Crystal record: CrP2O7 (P21)

The starting structure is Materials Project mp-26974.

VASP relaxed the atoms and the lattice in PBE+U, with PBE PAW potentials (O, P, Cr_pv), a 520 eV cutoff, Gaussian smearing of 0.05 eV, U = 3.7 eV on Cr d and 5×3×4 k-points along the computed cell's own vectors. r2SCAN was run once at that geometry, with no U, from the same starting spins. Its potential for Cr has the 3p shell in the core. The spins are collinear and spin–orbit coupling is left out, so no moment has an orbital part. An atom's moment is the part within a sphere round it, so the atoms' moments needn't add up to the cell's. In a test, such moments on V to Ni lay typically 0.2 to 0.4 μB from measured ordered moments. In a test, a search of spin orders like the one below ended with antiparallel spins for three in four known antiferromagnets, and with parallel ones for seven in eight ferromagnets.

Computing times, on virtual CPUs of a shared server
Method | k-points | Work | Runs | Total CPU time
PBE+U (VASP) | 5×3×4 | 1 cell of 20 atoms, relaxed | 5 | 88 min
r2SCAN (VASP) | 5×3×4 | 1 cell of 20 atoms, fixed geometry | 1 | 45 min
A total includes any relaxation, mostly from another method's geometry, and further runs for band edges, spin states, other properties or references, whose cells and meshes can differ.

The PBE+U formation energy is against the pure elements, each relaxed by the same method but with no U on Cr. It includes the fitted corrections of Wang et al. (2021) that the Materials Project uses: −0.687 eV for each O and −1.999 eV for each Cr. In a test on known compounds, such values lay typically 0.05 eV per atom from measured enthalpies, and over 0.18 in one case of ten. It doesn't show whether the crystal is stable against other compounds.

Property | Method and value
Net spin moment of the 20-atom cell | PBE+U gives 4.00 μB, r2SCAN gives 3.99 μB
Formation energy | PBE+U gives −2.465 eV/atom
Volume | PBE+U gives 12.96 Å³ per atom

In PBE+U the state given has parallel spins, and a gap at the computed k-points. Its spins started with sizes of 4 μB on Cr. The crystal was first relaxed from a start with parallel spins, and one other pattern of signs was then tried at that geometry. The first state is the one given. The other had antiparallel spins that cancel, and lay 8 meV per atom of Cr above it. So small a difference leaves the true order open. The relaxation kept the symmetry of the atoms and their starting spins. Any distortions of under 0.02 Å were then averaged out.

The crystal is monoclinic, P21 (No. 4), with a = 4.802 Å, b = 8.077 Å, c = 6.936 Å, β = 105.6°. These and the sites are of the conventional cell, and the computed one has 20 atoms.

Element | Site | Position | Spin moment in PBE+U (μB) | Spin moment in r2SCAN (μB)
O | 2a | 0.2152, 0.1295, 0.4902 | −0.02 | −0.01
O | 2a | 0.3593, 0.8351, 0.0771 | −0.01 | 0.00
O | 2a | 0.4831, 0.1740, 0.1829 | −0.04 | −0.03
O | 2a | 0.9372, 0.0837, 0.0910 | −0.06 | −0.06
O | 2a | 0.9268, 0.3573, 0.2777 | −0.01 | 0.00
O | 2a | 0.0682, 0.8220, 0.3544 | −0.06 | −0.05
O | 2a | 0.3687, 0.4330, 0.5407 | −0.06 | −0.05
P | 2a | 0.1203, 0.3086, 0.4979 | 0.01 | 0.01
P | 2a | 0.7400, 0.2322, 0.1101 | 0.01 | 0.01
Cr | 2a | 0.2776, 0.9950, 0.2703 | 2.21 | 2.15